Relaxed structures: GaB2As2Sb

Biaxial strain was applied to GaB2As2Sb in the (100) plane. Positive strain is tensile. Indices refer to the conventional cell of the ordered crystal (Imm2). The atoms and the rest of the lattice relaxed, so that the only stress is the imposed one.

GaB2As2Sb (Imm2), relaxed in PBEsol (VASP):
{"group": "Imm2", "cell": {"a": 3.527, "b": 11.335, "c": 5.258}, "sites": [["As", "4d", 0, 0.3116, 0.0195], ["B", "4d", 0, 0.1822, 0.7409], ["Ga", "2b", 0, 0.5, 0.7946], ["Sb", "2a", 0, 0, 0.9347]]}

GaB2As2Sb (Imm2), relaxed in r2SCAN+rVV10 (VASP):
{"group": "Imm2", "cell": {"a": 3.623, "b": 11.189, "c": 5.249}, "sites": [["As", "4d", 0, 0.3134, 0.9806], ["B", "4d", 0, 0.1812, 0.2597], ["Ga", "2b", 0, 0.5, 0.2155], ["Sb", "2a", 0, 0, 0.054]]}

GaB2As2Sb (Imm2), -0.5% biaxial strain in the (100) plane, relaxed in r2SCAN (VASP):
{"group": "Imm2", "cell": {"a": 3.651, "b": 11.147, "c": 5.234}, "sites": [["As", "4d", 0, 0.3135, 0.0199], ["B", "4d", 0, 0.1811, 0.7401], ["Ga", "2b", 0, 0.5, 0.7827], ["Sb", "2a", 0, 0, 0.9474]]}

GaB2As2Sb (Imm2), -0.5% biaxial strain in the (100) plane, relaxed in PBEsol (VASP):
{"group": "Imm2", "cell": {"a": 3.54, "b": 11.278, "c": 5.231}, "sites": [["As", "4d", 0, 0.3117, 0.9802], ["B", "4d", 0, 0.1821, 0.2596], ["Ga", "2b", 0, 0.5, 0.2061], ["Sb", "2a", 0, 0, 0.0643]]}

GaB2As2Sb (Imm2), +0.5% biaxial strain in the (100) plane, relaxed in r2SCAN (VASP):
{"group": "Imm2", "cell": {"a": 3.625, "b": 11.259, "c": 5.287}, "sites": [["As", "4d", 0, 0.3134, 0.0191], ["B", "4d", 0, 0.1812, 0.7408], ["Ga", "2b", 0, 0.5, 0.7845], ["Sb", "2a", 0, 0, 0.9457]]}

GaB2As2Sb (Imm2), +0.5% biaxial strain in the (100) plane, relaxed in PBEsol (VASP):
{"group": "Imm2", "cell": {"a": 3.519, "b": 11.392, "c": 5.284}, "sites": [["As", "4d", 0, 0.3116, 0.0192], ["B", "4d", 0, 0.1822, 0.7412], ["Ga", "2b", 0, 0.5, 0.795], ["Sb", "2a", 0, 0, 0.9341]]}

GaB2As2Sb (Imm2), +1% biaxial strain in the (100) plane, relaxed in r2SCAN (VASP):
{"group": "Imm2", "cell": {"a": 3.609, "b": 11.315, "c": 5.313}, "sites": [["As", "4d", 0, 0.3133, 0.0188], ["B", "4d", 0, 0.1813, 0.7411], ["Ga", "2b", 0, 0.5, 0.7856], ["Sb", "2a", 0, 0, 0.9445]]}

GaB2As2Sb (Imm2), +1% biaxial strain in the (100) plane, relaxed in PBEsol (VASP):
{"group": "Imm2", "cell": {"a": 3.509, "b": 11.448, "c": 5.31}, "sites": [["As", "4d", 0, 0.3115, 0.019], ["B", "4d", 0, 0.1823, 0.7416], ["Ga", "2b", 0, 0.5, 0.7956], ["Sb", "2a", 0, 0, 0.9332]]}

GaB2As2Sb (Imm2), +1% biaxial strain in the (100) plane, relaxed in r2SCAN+rVV10 (VASP):
{"group": "Imm2", "cell": {"a": 3.592, "b": 11.3, "c": 5.3}, "sites": [["As", "4d", 0, 0.3132, 0.9813], ["B", "4d", 0, 0.1814, 0.2589], ["Ga", "2b", 0, 0.5, 0.2132], ["Sb", "2a", 0, 0, 0.0564]]}

GaB2As2Sb (Imm2), +1% biaxial strain in the (100) plane, other dimensions held, relaxed in r2SCAN (VASP):
{"group": "Imm2", "cell": {"a": 3.639, "b": 11.315, "c": 5.313}, "sites": [["As", "4d", 0, 0.3135, 0.0189], ["B", "4d", 0, 0.1812, 0.7411], ["Ga", "2b", 0, 0.5, 0.7839], ["Sb", "2a", 0, 0, 0.946]]}

GaB2As2Sb (Imm2), +1% biaxial strain in the (100) plane, other dimensions held, relaxed in PBEsol (VASP):
{"group": "Imm2", "cell": {"a": 3.527, "b": 11.448, "c": 5.31}, "sites": [["As", "4d", 0, 0.3116, 0.9808], ["B", "4d", 0, 0.1823, 0.2585], ["Ga", "2b", 0, 0.5, 0.2053], ["Sb", "2a", 0, 0, 0.0659]]}
